Computed properties of ZrPt2SnS8 (P2)

This crystal was derived from ZrMo2SnS8 (P2; itself made from SnS2 by substitution) by replacing Mo by Pt.

How was it computed?
The geometry is from rev-vdW-DF2 (VASP, 450 eV cutoff) under symmetry constraints. Single-point runs followed with the hybrid HSEsol (VASP) and MS2 (GPAW).

Computing times, on virtual CPUs of a shared server
Method | k-points | One run
rev-vdW-DF2 (VASP) | 6×5×6 | not given
MS2 (GPAW) | 6×5×6 | 10 min on 8 CPUs
HSEsol (VASP) | 3×3×3 | not given
One run is the wall time to compute the 12-atom cell from scratch, at fixed geometry with those k-points, plus any analysis of its bands, orbitals and charges, which differs between methods.

The cell's proportions changed by 33% as it relaxed. Spin-orbit coupling is left out of the properties listed below, though the crystal holds Pt. The formation energy's elemental references include the S8 molecule.

Where are the atoms?
The crystal is monoclinic (P2). Its primitive cell in POSCAR format:
ZrPt2SnS8
1.0
5.9655 0 0.9269
0 7.1163 0
0.8719 0 6.0997
S Zr Pt Sn
8 1 2 1
Direct
0.7698 0.9777 0.7448
0.2371 0.2348 0.7858
0.7461 0.5091 0.7299
0.257 0.7684 0.7374
0.7629 0.2348 0.2142
0.2539 0.5091 0.2701
0.743 0.7684 0.2626
0.2302 0.9777 0.2552
0 0.5385 0
0 0.9885 0
0 0.7458 0.5
0 0.2471 0.5

What does the calculation predict?
Property | Method and value
Band gap (eV) | rev-vdW-DF2 gives 1.21, HSEsol gives 1.95, MS2 gives 1.49
Formation energy (eV/atom) | rev-vdW-DF2 gives −0.757
Volume per atom (Å³) | rev-vdW-DF2 gives 21.10
Harmonic-mean hole mass (m_e) | rev-vdW-DF2 gives 1.03

In rev-vdW-DF2 the gap is indirect; the valence edge is mainly S p; the conduction edge is mainly Pt d and S p. The tight-binding model GFN1-xTB has no result, as it relaxes the crystal to another structure.